Relaxed structures: TlCuS

In TlCuS, one Cu atom in 8 was replaced by Zn or Pd. All runs used one cell of 24 atoms, in which the atoms and the lattice relaxed.

Zn substituting for Cu in TlCuS (P4/nmm), 1 in 8, relaxed in r2SCAN+rVV10:
{"group": "I-4m2", "cell": {"a": 7.656, "c": 16.667}, "sites": [["Cu", "2b", 0, 0, 0.5], ["Cu", "4f", 0, 0.5, 0.5035], ["Cu", "8g", 0.2401, 0.2401, 0.5], ["S", "8i", 0, 0.2484, 0.5884], ["S", "8i", 0, 0.2506, 0.0825], ["Tl", "8i", 0, 0.2478, 0.3224], ["Tl", "8i", 0, 0.2532, 0.8203], ["Zn", "2a", 0, 0, 0]]}

Zn substituting for Cu in TlCuS (P4/nmm), 1 in 8, relaxed in rVV10:
{"group": "I-4m2", "cell": {"a": 7.831, "c": 16.865}, "sites": [["Cu", "2b", 0, 0, 0.5], ["Cu", "4f", 0, 0.5, 0.5029], ["Cu", "8g", 0.2377, 0.2377, 0.5], ["S", "8i", 0, 0.2494, 0.5893], ["S", "8i", 0, 0.2497, 0.0828], ["Tl", "8i", 0, 0.249, 0.3222], ["Tl", "8i", 0, 0.2516, 0.8187], ["Zn", "2a", 0, 0, 0]]}

Pd substituting for Cu in TlCuS (P4/nmm), 1 in 8, relaxed in r2SCAN+rVV10 (doubtful):
{"group": "Imm2", "cell": {"a": 7.662, "b": 7.715, "c": 16.74}, "sites": [["Cu", "2a", 0, 0, 0.4911], ["Cu", "2b", 0, 0.5, 0.0146], ["Cu", "2b", 0, 0.5, 0.5005], ["Cu", "8e", 0.2414, 0.2418, 0.0026], ["Pd", "2a", 0, 0, 0.9484], ["S", "4c", 0.2366, 0, 0.5826], ["S", "4c", 0.2467, 0.5, 0.5858], ["S", "4d", 0, 0.255, 0.4148], ["S", "4d", 0, 0.2919, 0.9133], ["Tl", "4c", 0.2351, 0, 0.3223], ["Tl", "4c", 0.2432, 0.5, 0.3249], ["Tl", "4d", 0, 0.249, 0.1684], ["Tl", "4d", 0, 0.2554, 0.6731]]}

Pd substituting for Cu in TlCuS (P4/nmm), 1 in 8, relaxed in rVV10:
{"group": "Imm2", "cell": {"a": 7.811, "b": 7.984, "c": 16.984}, "sites": [["Cu", "2a", 0, 0, 0.5266], ["Cu", "2b", 0, 0.5, 0.4692], ["Cu", "2b", 0, 0.5, 0.9975], ["Cu", "8e", 0.2304, 0.2075, 0.9886], ["Pd", "2a", 0, 0, 0.0625], ["S", "4c", 0.204, 0.5, 0.5844], ["S", "4c", 0.2318, 0.5, 0.0887], ["S", "4d", 0, 0.2233, 0.4261], ["S", "4d", 0, 0.2636, 0.9086], ["Tl", "4c", 0.2473, 0, 0.3213], ["Tl", "4c", 0.2481, 0, 0.8282], ["Tl", "4d", 0, 0.2308, 0.6751], ["Tl", "4d", 0, 0.2655, 0.1805]]}
